Relaxed structures: Cs4PtO4

In Cs4PtO4, one O atom in 16 was replaced by N or F. All runs used one cell of 36 atoms, in which the atoms and the lattice relaxed.

Cs4PtO4 (I4/m), relaxed in PBEsol:
{"group": "I4/m", "cell": {"a": 8.498, "c": 5.895}, "sites": [["Cs", "8h", 0.1097, 0.7041, 0.5], ["O", "8h", 0.067, 0.7816, 0], ["Pt", "2a", 0, 0, 0]]}

Cs4PtO4 (I4/m), relaxed in HSE06:
{"group": "I4/m", "cell": {"a": 8.64, "c": 6.071}, "sites": [["Cs", "8h", 0.1184, 0.7023, 0.5], ["O", "8h", 0.0646, 0.7867, 0], ["Pt", "2a", 0, 0, 0]]}

N substituting for O in Cs4PtO4 (I4/m), 1 in 16, relaxed in r2SCAN:
36
Lattice="0.0009 8.5916 5.9778 8.6044 0.0009 -5.9778 0.0009 8.5916 -5.9778" pbc="T T T"
Cs 6.042 9.55 -9.052
Cs 7.673 6.05 -8.959
Cs 6.909 3.38 -5.978
Cs 5.227 6.731 -5.978
O 8.031 6.671 -5.978
O 1.862 7.993 -5.978
Pt 8.488 8.615 -5.978
N 6.793 9.131 -5.978
Cs 3.376 10.321 -5.978
Cs 6.886 12.019 -5.978
O 8.017 15.311 -5.978
O 3.733 2.442 -2.995
O 6.17 3.726 -2.983
Pt 4.307 4.304 -2.99
O 2.446 4.88 -2.998
Cs 7.673 6.05 -2.997
O 4.88 6.168 -2.987
Cs 2.546 7.651 -2.989
O 3.734 11.034 -2.982
Cs 0.949 11.149 -2.985
O 6.171 12.318 -2.995
Pt 4.308 12.896 -2.988
O 2.447 13.471 -2.98
O 4.881 14.76 -2.991
Cs 6.042 9.55 -2.903
O 0.596 1.85 0
Cs 1.788 5.197 0
Cs 5.248 6.843 0
O 1.733 8.051 0
O 6.755 9.174 0
Cs 3.377 10.36 0
O 0.588 10.481 0
Cs 1.73 13.802 0
Pt 0.01 17.172 0
Cs 2.546 7.652 2.989
Cs 0.949 11.149 2.985

N substituting for O in Cs4PtO4 (I4/m), 1 in 16, relaxed in PBEsol:
36
Lattice="0.003 8.5049 5.9008 8.5112 0.003 -5.9008 0.003 8.5049 -5.9008" pbc="T T T"
Cs 5.985 9.462 -8.928
Cs 7.581 5.993 -8.849
Cs 6.816 3.337 -5.901
O 7.938 6.595 -5.901
Cs 5.203 6.686 -5.901
O 1.861 7.922 -5.901
Pt 0.009 8.499 -5.901
Pt 8.401 8.527 -5.901
N 6.691 9.047 -5.901
Cs 3.335 10.231 -5.901
Cs 6.821 11.856 -5.901
O 7.941 15.146 -5.901
O 3.692 2.402 -2.96
Pt 4.262 4.261 -2.952
O 2.404 4.831 -2.958
Cs 7.581 5.993 -2.953
Cs 0.952 11.033 -2.951
O 6.123 12.195 -2.958
O 4.832 14.628 -2.951
O 6.12 3.69 -2.943
O 4.829 6.123 -2.95
Cs 2.518 7.568 -2.95
Cs 5.985 9.462 -2.874
O 3.695 10.906 -2.941
Pt 4.265 12.766 -2.949
O 2.407 13.336 -2.942
O 0.583 1.853 0
Cs 1.762 5.167 0
Cs 5.209 6.758 0
O 1.743 7.96 0
O 6.663 9.082 0
Cs 3.322 10.246 0
O 0.581 10.385 0
Cs 1.73 13.684 0
Cs 2.518 7.568 2.95
Cs 0.952 11.033 2.951

F substituting for O in Cs4PtO4 (I4/m), 1 in 16, relaxed in r2SCAN:
36
Lattice="0.0133 8.608 5.967 8.5814 0.0133 -5.967 0.0133 8.608 -5.967" pbc="T T T"
Cs 7.66 6.067 -8.944
Cs 6.084 9.561 -8.946
Cs 6.879 3.377 -5.967
Cs 5.144 6.765 -5.967
O 8.008 6.809 -5.967
O 1.845 7.992 -5.967
F 6.652 9.221 -5.967
Cs 3.347 10.312 -5.967
Cs 6.77 12.129 -5.967
O 7.969 15.371 -5.967
O 3.742 2.43 -2.964
O 6.176 3.728 -2.984
Pt 4.311 4.3 -2.983
O 2.45 4.872 -2.988
Cs 7.66 6.067 -2.99
O 4.888 6.167 -2.995
Cs 2.568 7.662 -3.004
Cs 6.084 9.561 -2.988
O 3.755 11.038 -3.003
Cs 0.97 11.152 -2.974
O 6.189 12.336 -2.983
Pt 4.324 12.908 -2.984
O 2.463 13.48 -2.979
O 4.901 14.775 -2.972
O 0.58 1.843 0
Cs 1.764 5.193 0
Cs 5.168 6.949 0
O 1.986 8.034 0
Pt 0.177 8.579 0
Pt 8.565 8.614 0
O 6.705 9.228 0
O 0.528 10.481 0
Cs 3.411 10.468 0
Cs 1.685 13.845 0
Cs 2.568 7.662 3.004
Cs 0.97 11.152 2.974

F substituting for O in Cs4PtO4 (I4/m), 1 in 16, relaxed in PBEsol:
36
Lattice="0.0045 8.5182 5.8951 8.5007 0.0045 -5.8951 0.0045 8.5182 -5.8951" pbc="T T T"
Cs 7.574 6.005 -8.835
Cs 6.02 9.47 -8.848
Cs 6.806 3.318 -5.895
Cs 5.105 6.674 -5.895
O 7.932 6.71 -5.895
O 1.834 7.905 -5.895
F 6.573 9.116 -5.895
Cs 3.285 10.208 -5.895
Cs 6.704 11.996 -5.895
O 7.875 15.179 -5.895
O 2.403 4.818 -2.953
Cs 7.574 6.005 -2.955
O 4.836 6.113 -2.961
Cs 2.531 7.565 -2.968
O 3.71 10.907 -2.967
O 3.706 2.389 -2.928
O 6.134 3.686 -2.946
Pt 4.267 4.252 -2.948
Cs 6.02 9.47 -2.942
Cs 0.96 11.03 -2.936
O 6.138 12.204 -2.949
Pt 4.271 12.77 -2.948
O 2.408 13.336 -2.942
O 4.84 14.631 -2.934
O 0.569 1.835 0
Cs 1.743 5.157 0
Cs 5.121 6.864 0
O 1.97 7.954 0
Pt 0.153 8.495 0
Pt 8.473 8.51 0
O 6.612 9.117 0
O 0.524 10.388 0
Cs 3.35 10.352 0
Cs 1.663 13.708 0
Cs 0.96 11.03 2.936
Cs 2.531 7.565 2.968

F substituting for O in Cs4PtO4 (I4/m), 1 in 16, relaxed in HSE06:
36
Lattice="0.022 8.6928 6.0419 8.6382 0.022 -6.0419 0.022 8.6928 -6.0419" pbc="T T T"
Cs 6.128 9.759 -9.053
Cs 7.635 6.133 -9.036
Cs 6.936 3.334 -6.042
Cs 5.276 6.833 -6.042
O 8.087 6.881 -6.042
O 1.834 8.099 -6.042
F 6.704 9.307 -6.042
Cs 3.296 10.408 -6.042
Cs 6.864 12.183 -6.042
O 8.066 15.561 -6.042
O 3.796 2.5 -2.999
O 6.192 3.799 -3.018
Pt 4.342 4.349 -3.022
O 2.497 4.899 -3.032
Cs 7.635 6.133 -3.048
O 4.895 6.196 -3.04
Cs 2.585 7.649 -3.016
Cs 6.128 9.759 -3.031
O 3.818 11.193 -3.043
Cs 1.065 11.271 -2.987
O 6.214 12.491 -3.024
Pt 4.364 13.042 -3.02
O 2.519 13.592 -3.009
O 4.917 14.888 -3.002
O 0.558 1.826 0
Cs 1.757 5.324 0
Cs 5.292 7.025 0
O 2.001 8.125 0
Pt 0.19 8.661 0
Pt 8.633 8.704 0
O 6.794 9.295 0
O 0.544 10.578 0
Cs 3.356 10.557 0
Cs 1.71 14.065 0
Cs 2.585 7.649 3.016
Cs 1.065 11.271 2.987
